Computed properties of LiAsO2 (C2)

LiAsO2 was built from AgAsO2 (C2) by replacing Ag by Li.

Method
PBEsol: plane-wave DFT (VASP), gave the structure
HSE03: hybrid DFT (VASP), at the PBEsol geometry
r2SCAN: meta-GGA DFT (VASP), at the PBEsol geometry

Computing times, on virtual CPUs of a shared server
Method | k-points | One run
PBEsol (VASP) | 10×10×6 | 4.2 min on 1 CPU
r2SCAN (VASP) | 10×10×6 | 6.9 min on 2 CPUs
HSE03 (VASP) | 4×4×2 | 4.3 min on 2 CPUs
One run is the wall time to compute the 8-atom cell from scratch, at fixed geometry with those k-points, plus any analysis of its bands, orbitals and charges, which differs between methods.

An atom moved by 1.0 Å as the cell relaxed, so its bonds may not be those that it was built with. The HSE03 k-mesh misses a band edge, which was reached by a step of 0.33 eV along the PBEsol bands.

Structure
The crystal is monoclinic (C2). Its primitive cell in fractional coordinates:
a, b, c = 5.05, 5.05, 6.229 Å; α, β, γ = 108.25°, 108.25°, 58.16°
O 0.2381 0.3054 0.852
O 0.6946 0.7619 0.148
O 0.6887 0.8359 0.6099
O 0.1641 0.3113 0.3901
As 0.447 0.2747 0.6669
As 0.7253 0.553 0.3331
Li 0.3679 0.1725 0.1302
Li 0.8275 0.6321 0.8698

Li has 3 O at 1.85 to 1.94 Å; As has 3 O at 1.72 to 1.86 Å.

Properties
Property | PBEsol | HSE03 | r2SCAN
Band gap (eV) | 3.15 | 4.16 | 3.54
Formation energy (eV/atom) | −1.595 | n/a | n/a
Volume per atom (Å³) | 15.75 | n/a | n/a
Harmonic-mean electron mass (m_e) | 1.143 | n/a | 1.134
Harmonic-mean hole mass (m_e) | 1.44 | n/a | 1.45

In PBEsol the gap is indirect; the valence edge is mainly O p. The machine-learned potential SevenNet-0 has no result, as it relaxes the parent to another structure.